Relaxed structures: SiTe

In SiTe, every Si atom was replaced by Ge or Sn. Each began in the structure of SiTe, and the atoms and the lattice relaxed within its symmetry.

SiTe (Cmc21), relaxed in LDA (SIESTA):
{"group": "Cmc2_1", "cell": {"a": 3.863, "b": 13.822, "c": 4.049}, "sites": [["Si", "4a", 0, 0.0433, 0.9785], ["Te", "4a", 0, 0.3437, 0.6309]]}

GeTe (Cmc21), relaxed in r2SCAN+rVV10 (VASP) (doubtful: two programs disagree under rev-vdW-DF2):
{"group": "Cmc2_1", "cell": {"a": 3.943, "b": 14.724, "c": 4.254}, "sites": [["Ge", "4a", 0, 0.0452, 0.4495], ["Te", "4a", 0, 0.3388, 0.9411]]}

GeTe (Cmc21), relaxed in rev-vdW-DF2 (Quantum ESPRESSO) (doubtful: two programs disagree under rev-vdW-DF2):
{"group": "Cmc2_1", "cell": {"a": 4.017, "b": 14.168, "c": 4.315}, "sites": [["Ge", "4a", 0, 0.0472, 0.4506], ["Te", "4a", 0, 0.3306, 0.94]]}

GeTe (Cmc21), relaxed in SCAN+rVV10 (VASP):
{"group": "Cmc2_1", "cell": {"a": 3.961, "b": 14.467, "c": 4.241}, "sites": [["Ge", "4a", 0, 0.0459, 0.0421], ["Te", "4a", 0, 0.3366, 0.5673]]}

GeTe (Cmc21), relaxed in LDA (SIESTA) (doubtful: it relaxed to a cell whose proportions differ from the given one's by over 8%):
{"group": "Cmc2_1", "cell": {"a": 4.029, "b": 13.709, "c": 4.257}, "sites": [["Ge", "4a", 0, 0.0485, 0.4282], ["Te", "4a", 0, 0.3263, 0.9624]]}

SnTe (Cmc21), relaxed in SCAN+rVV10 (VASP):
{"group": "Cmc2_1", "cell": {"a": 4.443, "b": 12.364, "c": 4.673}, "sites": [["Sn", "4a", 0, 0.1278, 0.7719], ["Te", "4a", 0, 0.3633, 0.8375]]}

SnTe (Cmc21), relaxed in LDA (SIESTA):
{"group": "Cmc2_1", "cell": {"a": 4.455, "b": 12.12, "c": 4.499}, "sites": [["Sn", "4a", 0, 0.1237, 0.7893], ["Te", "4a", 0, 0.3656, 0.8201]]}

GeTe (Cmc21), held on the lattice of SiTe, relaxed in LDA (SIESTA):
{"group": "Cmc2_1", "cell": {"a": 3.868, "b": 13.81, "c": 4.047}, "sites": [["Ge", "4a", 0, 0.0514, 0.5429], ["Te", "4a", 0, 0.3335, 0.8477]]}
